Computed properties of SnGeSi4 (Cm)

The starting structure is that of Si (Fd-3m), with 1/6 of the Si replaced by Sn and 1/6 of the Si replaced by Ge in one ordered arrangement.

How was it computed?
GPAW relaxed the cell in PBEsol, with GPAW's PBE PAW data sets, plane waves to 550 eV, Gaussian smearing of 0.02 eV. That geometry also served for the hybrid HSE06 (VASP). A copy was also relaxed with the machine-learned potential PET-OMAD-S.

Computing times, on virtual CPUs of a shared server
Method | k-points | One run
PBEsol (GPAW) | 7×5×7 | 3.9 min on 2 CPUs
HSE06 (VASP) | 4×3×4 | not given
PET-OMAD-S | n/a | under 1 s on 1 CPU
One run is the wall time to compute the 6-atom cell from scratch, at fixed geometry with those k-points, plus any analysis of its bands, orbitals and charges, which differs between methods.

Where are the atoms?
data_SnGeSi4
_symmetry_space_group_name_H-M 'Cm'
_symmetry_Int_Tables_number 8
_cell_length_a 13.224
_cell_length_b 3.996
_cell_length_c 5.662
_cell_angle_alpha 90
_cell_angle_beta 115.21
_cell_angle_gamma 90
loop_
_atom_site_label
_atom_site_fract_x
_atom_site_fract_y
_atom_site_fract_z
Si1 0.4999 0 0.2538
Si2 0.9893 0 0.4729
Si3 0.8354 0 0.5786
Si4 0.6665 0 0.1994
Ge1 0.3445 0 0.8285
Sn1 0.1643 0 0.9168

What does the calculation predict?
Property | PBEsol | HSE06 | PET-OMAD-S
Band gap (eV) | 0.25 | 0.90 | n/a
Formation energy (eV/atom) | 0.059 | n/a | 0.060
Volume per atom (Å³) | 22.56 | n/a | 22.46
Bulk modulus (GPa) | n/a | n/a | 73

What is known of its stability?
At 0 K, PET-OMAD-S finds no imaginary vibration in a supercell of 48 atoms. In PBEsol it is unstable against its elements.